Magnetic moments of LiFeAl10O17 (R3m)

The starting structure is that of NaAl11O17 (R3m), with the Al on one of its sites replaced by Fe, and Na replaced by Li.

Method
VASP relaxed the atoms and the lattice in PBE+U, with PBE PAW potentials (Li_sv, O, Al, Fe_pv), a 520 eV cutoff, Gaussian smearing of 0.05 eV, U = 5.3 eV on Fe d and 5×5×5 k-points along the computed cell's own vectors. r2SCAN was run once at that geometry, with no U, from the same starting spins. The spins are collinear and spin–orbit coupling is left out, so no moment has an orbital part. An atom's moment is the part within a sphere round it, so the atoms' moments needn't add up to the cell's. In a test, such moments on V to Ni lay typically 0.2 to 0.4 μB from measured ordered moments.

Computing times, on virtual CPUs of a shared server
Method | k-points | Work | Runs | Total CPU time
PBE+U (VASP) | 5×5×5 | 1 cell of 29 atoms, relaxed | 4 | 77 min
r2SCAN (VASP) | 5×5×5 | 1 cell of 29 atoms, fixed geometry | 1 | 76 min
A total includes any relaxation, mostly from another method's geometry, and further runs for band edges, spin states, other properties or references, whose cells and meshes can differ.

The atoms moved far, or the cell changed much in shape, as it relaxed. So its bonds may not be those of the starting structure. The PBE+U formation energy is against the pure elements, each relaxed by the same method but with no U on Fe. It includes the fitted corrections of Wang et al. (2021) that the Materials Project uses: −0.687 eV for each O and −2.256 eV for each Fe. In a test on known compounds, such values lay typically 0.05 eV per atom from measured enthalpies, and over 0.18 in one case of ten. It doesn't show whether the crystal is stable against other compounds.

Structure
The crystal is trigonal (R3m). Its 29-atom cell in JSON:
{"lattice_angstrom": [[5.6647, 0.0, 0.0], [-2.8324, -4.9058, 0.0], [0.0, 3.2705, -11.7535]], "species": ["Li", "O", "O", "O", "O", "O", "O", "O", "O", "O", "O", "O", "O", "O", "O", "O", "O", "O", "Al", "Al", "Al", "Al", "Al", "Al", "Al", "Al", "Al", "Al", "Fe"], "fractional": [[0.1997, 0.3994, 0.5991], [0.7008, 0.4017, 0.1025], [0.9077, 0.8154, 0.7231], [0.7172, 0.9041, 0.091], [0.808, 0.0898, 0.8978], [0.9152, 0.3124, 0.7096], [0.5967, 0.6801, 0.2767], [0.3972, 0.7944, 0.7096], [0.5025, 0.005, 0.5076], [0.808, 0.616, 0.8978], [0.1869, 0.3739, 0.091], [0.5967, 0.1934, 0.2767], [0.3972, 0.3124, 0.7096], [0.0834, 0.6801, 0.2767], [0.1869, 0.9041, 0.091], [0.2818, 0.0898, 0.8978], [0.2962, 0.5924, 0.8886], [0.0903, 0.1806, 0.2709], [0.9005, 0.3053, 0.2058], [0.9996, 0.9991, 0.9987], [0.9005, 0.8011, 0.2058], [0.4047, 0.3053, 0.2058], [0.5507, 0.1014, 0.6521], [0.6501, 0.3003, 0.9504], [0.3496, 0.6992, 0.0488], [0.5983, 0.6954, 0.7925], [0.0971, 0.1942, 0.7925], [0.0971, 0.6954, 0.7925], [0.4508, 0.9017, 0.3526]]}

Spin moments in μB, in the same order of atoms:
PBE+U: 0.00 0.01 0.00 0.00 0.00 0.00 0.11 0.00 0.14 0.00 0.00 0.11 0.00 0.11 0.00 0.00 0.00 0.00 0.01 0.00 0.01 0.01 0.01 0.00 0.00 0.00 0.00 0.00 4.27
r2SCAN: 0.00 0.01 0.00 0.00 0.00 0.00 0.15 0.00 0.18 0.00 0.00 0.15 0.00 0.15 0.00 0.00 0.00 0.00 0.01 0.00 0.01 0.01 0.01 0.00 0.00 0.00 0.00 0.00 4.09

Results
Property | Method and value
Net spin moment of the 29-atom cell | PBE+U gives 5.00 μB, r2SCAN gives 5.00 μB
Formation energy | PBE+U gives −3.191 eV/atom
Volume | PBE+U gives 11.26 Å³ per atom

In PBE+U the state given has parallel spins, and a gap at the computed k-points. Its spins started with sizes of 5 μB on Fe. The crystal was relaxed from a start with parallel spins. No other order was tried, so the true one is left open. The relaxation kept the symmetry of the atoms and their starting spins. Any distortions of under 0.02 Å were then averaged out.